Relaxed structures: CdZn4SSe4

In CdZn4SSe4, every Cd atom was replaced by Mg or Hg. Each began in the structure of CdZn4SSe4, and the atoms and the lattice relaxed within its symmetry.

CdZn4SSe4 (R3m), relaxed in r2SCAN (our DFT code):
{"group": "R3m", "cell": {"a": 4.02, "c": 49.734}, "sites": [["Cd", "3a", 0, 0, 0.0013], ["S", "3a", 0, 0, 0.85], ["Se", "3a", 0, 0, 0.0543], ["Se", "3a", 0, 0, 0.2463], ["Se", "3a", 0, 0, 0.4533], ["Se", "3a", 0, 0, 0.6449], ["Zn", "3a", 0, 0, 0.197], ["Zn", "3a", 0, 0, 0.4041], ["Zn", "3a", 0, 0, 0.5959], ["Zn", "3a", 0, 0, 0.8031]]}

CdZn4SSe4 (R3m), relaxed in PBEsol (our DFT code):
{"group": "R3m", "cell": {"a": 3.995, "c": 49.401}, "sites": [["Cd", "3a", 0, 0, 0.0013], ["S", "3a", 0, 0, 0.8501], ["Se", "3a", 0, 0, 0.0542], ["Se", "3a", 0, 0, 0.2463], ["Se", "3a", 0, 0, 0.4533], ["Se", "3a", 0, 0, 0.645], ["Zn", "3a", 0, 0, 0.1969], ["Zn", "3a", 0, 0, 0.404], ["Zn", "3a", 0, 0, 0.5959], ["Zn", "3a", 0, 0, 0.8031]]}

CdZn4SSe4 (R3m), relaxed in GAM (VASP):
{"group": "R3m", "cell": {"a": 4.141, "c": 51.023}, "sites": [["Cd", "3a", 0, 0, 0.9992], ["S", "3a", 0, 0, 0.15], ["Se", "3a", 0, 0, 0.3549], ["Se", "3a", 0, 0, 0.5467], ["Se", "3a", 0, 0, 0.7536], ["Se", "3a", 0, 0, 0.946], ["Zn", "3a", 0, 0, 0.1966], ["Zn", "3a", 0, 0, 0.404], ["Zn", "3a", 0, 0, 0.5961], ["Zn", "3a", 0, 0, 0.8028]]}

MgZn4SSe4 (R3m), relaxed in r2SCAN (our DFT code):
{"group": "R3m", "cell": {"a": 4.001, "c": 49.226}, "sites": [["Mg", "3a", 0, 0, 0.9998], ["S", "3a", 0, 0, 0.1498], ["Se", "3a", 0, 0, 0.353], ["Se", "3a", 0, 0, 0.5474], ["Se", "3a", 0, 0, 0.7528], ["Se", "3a", 0, 0, 0.9475], ["Zn", "3a", 0, 0, 0.1972], ["Zn", "3a", 0, 0, 0.4027], ["Zn", "3a", 0, 0, 0.5971], ["Zn", "3a", 0, 0, 0.8026]]}

MgZn4SSe4 (R3m), relaxed in PBEsol (our DFT code):
{"group": "R3m", "cell": {"a": 3.978, "c": 49.045}, "sites": [["Mg", "3a", 0, 0, 0.0003], ["S", "3a", 0, 0, 0.8502], ["Se", "3a", 0, 0, 0.0528], ["Se", "3a", 0, 0, 0.247], ["Se", "3a", 0, 0, 0.4528], ["Se", "3a", 0, 0, 0.6466], ["Zn", "3a", 0, 0, 0.1972], ["Zn", "3a", 0, 0, 0.4032], ["Zn", "3a", 0, 0, 0.597], ["Zn", "3a", 0, 0, 0.8029]]}

MgZn4SSe4 (R3m), relaxed in GAM (VASP):
{"group": "R3m", "cell": {"a": 4.106, "c": 50.369}, "sites": [["Mg", "3a", 0, 0, 0.9997], ["S", "3a", 0, 0, 0.8502], ["Se", "3a", 0, 0, 0.0518], ["Se", "3a", 0, 0, 0.2475], ["Se", "3a", 0, 0, 0.4525], ["Se", "3a", 0, 0, 0.6477], ["Zn", "3a", 0, 0, 0.1976], ["Zn", "3a", 0, 0, 0.4025], ["Zn", "3a", 0, 0, 0.5977], ["Zn", "3a", 0, 0, 0.8029]]}

HgZn4SSe4 (R3m), relaxed in GAM (VASP):
{"group": "R3m", "cell": {"a": 4.149, "c": 51.214}, "sites": [["Hg", "3a", 0, 0, 0.9985], ["S", "3a", 0, 0, 0.1502], ["Se", "3a", 0, 0, 0.3555], ["Se", "3a", 0, 0, 0.5465], ["Se", "3a", 0, 0, 0.7541], ["Se", "3a", 0, 0, 0.9454], ["Zn", "3a", 0, 0, 0.1965], ["Zn", "3a", 0, 0, 0.4044], ["Zn", "3a", 0, 0, 0.5958], ["Zn", "3a", 0, 0, 0.8031]]}

MgZn4SSe4 (R3m), held on the lattice of CdZn4SSe4, relaxed in r2SCAN (our DFT code):
{"group": "R3m", "cell": {"a": 4.02, "c": 49.735}, "sites": [["Mg", "3a", 0, 0, 0.0001], ["S", "3a", 0, 0, 0.8501], ["Se", "3a", 0, 0, 0.0525], ["Se", "3a", 0, 0, 0.2472], ["Se", "3a", 0, 0, 0.4526], ["Se", "3a", 0, 0, 0.6469], ["Zn", "3a", 0, 0, 0.1975], ["Zn", "3a", 0, 0, 0.403], ["Zn", "3a", 0, 0, 0.5973], ["Zn", "3a", 0, 0, 0.8028]]}

MgZn4SSe4 (R3m), held on the lattice of CdZn4SSe4, relaxed in PBEsol (our DFT code):
{"group": "R3m", "cell": {"a": 3.995, "c": 49.401}, "sites": [["Mg", "3a", 0, 0, 0.9997], ["S", "3a", 0, 0, 0.1499], ["Se", "3a", 0, 0, 0.3534], ["Se", "3a", 0, 0, 0.5473], ["Se", "3a", 0, 0, 0.753], ["Se", "3a", 0, 0, 0.9472], ["Zn", "3a", 0, 0, 0.1971], ["Zn", "3a", 0, 0, 0.403], ["Zn", "3a", 0, 0, 0.5968], ["Zn", "3a", 0, 0, 0.8027]]}

MgZn4SSe4 (R3m), held on the lattice of CdZn4SSe4, relaxed in GAM (VASP):
{"group": "R3m", "cell": {"a": 4.141, "c": 51.025}, "sites": [["Mg", "3a", 0, 0, 0.9997], ["S", "3a", 0, 0, 0.85], ["Se", "3a", 0, 0, 0.0518], ["Se", "3a", 0, 0, 0.2475], ["Se", "3a", 0, 0, 0.4525], ["Se", "3a", 0, 0, 0.6477], ["Zn", "3a", 0, 0, 0.1976], ["Zn", "3a", 0, 0, 0.4026], ["Zn", "3a", 0, 0, 0.5977], ["Zn", "3a", 0, 0, 0.8029]]}
